Relaxed structures: CrTe2

The crystal structure of CrTe2 was changed from octahedral (1T) to pyrite or trigonal prismatic (2H). The composition was held, and the atoms and the lattice relaxed within each structure's symmetry.

CrTe2 (Pa-3), spin-polarized, relaxed in rev-vdW-DF2 (VASP):
{"group": "Pa-3", "cell": {"a": 6.579}, "sites": [["Cr", "4a", 0, 0, 0], ["Te", "8c", 0.1346, 0.6346, 0.8654]]}
